Relaxed structures: Ru5Ir

One point defect at a time was put into Ru5Ir: Ru vacancy (next to 3 Ir and 9 Ru); Ir vacancy. The perfect cell has 24 atoms. Its lattice was held, and the atoms relaxed.

A neutral Ru vacancy (next to 3 Ir and 9 Ru) in Ru5Ir (R32), 24-atom cell, relaxed in r2SCAN (VASP):
{"group": "R3", "cell": {"a": 9.398, "c": 12.859}, "sites": [["Ir", "3a", 0, 0, 0.9997], ["Ir", "9b", 0.1674, 0.8316, 0.3337], ["Ru", "3a", 0, 0, 0.3346], ["Ru", "9b", 0, 0.6664, 0.5], ["Ru", "9b", 0.0002, 0.1667, 0.1669], ["Ru", "9b", 0.0009, 0.5011, 0.3333], ["Ru", "9b", 0.0019, 0.1631, 0.8321], ["Ru", "9b", 0.1624, 0.0007, 0.5008], ["Ru", "9b", 0.1663, 0.3338, 0.9997]]}

A neutral Ru vacancy (next to 3 Ir and 9 Ru) in Ru5Ir (R32), 24-atom cell, relaxed in PBEsol (VASP):
{"group": "R3", "cell": {"a": 9.344, "c": 12.792}, "sites": [["Ir", "3a", 0, 0, 0.9995], ["Ir", "9b", 0.1672, 0.8317, 0.3336], ["Ru", "3a", 0, 0, 0.3346], ["Ru", "9b", 0, 0.6664, 0.5], ["Ru", "9b", 0.001, 0.5012, 0.3333], ["Ru", "9b", 0.0016, 0.1634, 0.8322], ["Ru", "9b", 0.1627, 0.0007, 0.5008], ["Ru", "9b", 0.1663, 0.3337, 0.9997], ["Ru", "9b", 0.1666, 0.5, 0.8335]]}

A neutral Ir vacancy in Ru5Ir (R32), 24-atom cell, relaxed in r2SCAN (VASP):
{"group": "R32", "cell": {"a": 9.398, "c": 12.859}, "sites": [["Ir", "9d", 0, 0.4995, 0], ["Ru", "6c", 0, 0, 0.3328], ["Ru", "9e", 0, 0.1661, 0.5], ["Ru", "9e", 0, 0.6655, 0.5], ["Ru", "18f", 0.0006, 0.1621, 0.165], ["Ru", "18f", 0.0021, 0.5013, 0.6661]]}

A neutral Ir vacancy in Ru5Ir (R32), 24-atom cell, relaxed in PBEsol (VASP):
{"group": "R32", "cell": {"a": 9.344, "c": 12.792}, "sites": [["Ir", "9d", 0, 0.4995, 0], ["Ru", "6c", 0, 0, 0.3328], ["Ru", "9e", 0, 0.1661, 0.5], ["Ru", "9e", 0, 0.6655, 0.5], ["Ru", "18f", 0.0004, 0.1624, 0.1651], ["Ru", "18f", 0.002, 0.5012, 0.6661]]}
